Relaxed structures: Zn3SeTe2

In Zn3SeTe2, every Zn atom was replaced by Mg or Cd. Each began in the structure of Zn3SeTe2, and the atoms and the lattice relaxed within its symmetry.

Zn3SeTe2 (I-4m2), relaxed in PBEsol+D3 (GPAW):
{"group": "I-4m2", "cell": {"a": 4.16, "c": 17.483}, "sites": [["Se", "2d", 0, 0.5, 0.75], ["Te", "4f", 0, 0.5, 0.0876], ["Zn", "2b", 0, 0, 0.5], ["Zn", "4e", 0, 0, 0.1751]]}

Zn3SeTe2 (I-4m2), relaxed in LDA (SIESTA):
{"group": "I-4m2", "cell": {"a": 4.16, "c": 17.428}, "sites": [["Se", "2d", 0, 0.5, 0.75], ["Te", "4f", 0, 0.5, 0.0878], ["Zn", "2b", 0, 0, 0.5], ["Zn", "4e", 0, 0, 0.1756]]}

Mg3SeTe2 (I-4m2), relaxed in PBEsol+D3 (GPAW):
{"group": "I-4m2", "cell": {"a": 4.415, "c": 18.395}, "sites": [["Mg", "2b", 0, 0, 0.5], ["Mg", "4e", 0, 0, 0.1773], ["Se", "2d", 0, 0.5, 0.75], ["Te", "4f", 0, 0.5, 0.0889]]}

Mg3SeTe2 (I-4m2), relaxed in LDA (SIESTA):
{"group": "I-4m2", "cell": {"a": 4.414, "c": 18.593}, "sites": [["Mg", "2b", 0, 0, 0.5], ["Mg", "4e", 0, 0, 0.1761], ["Se", "2d", 0, 0.5, 0.75], ["Te", "4f", 0, 0.5, 0.0883]]}

Cd3SeTe2 (I-4m2), relaxed in PBEsol (VASP):
{"group": "I-4m2", "cell": {"a": 4.508, "c": 18.987}, "sites": [["Cd", "2b", 0, 0, 0.5], ["Cd", "4e", 0, 0, 0.1746], ["Se", "2d", 0, 0.5, 0.75], ["Te", "4f", 0, 0.5, 0.0873]]}

Cd3SeTe2 (I-4m2), relaxed in PBEsol+D3 (GPAW):
{"group": "I-4m2", "cell": {"a": 4.454, "c": 18.671}, "sites": [["Cd", "2b", 0, 0, 0.5], ["Cd", "4e", 0, 0, 0.1748], ["Se", "2d", 0, 0.5, 0.75], ["Te", "4f", 0, 0.5, 0.0875]]}
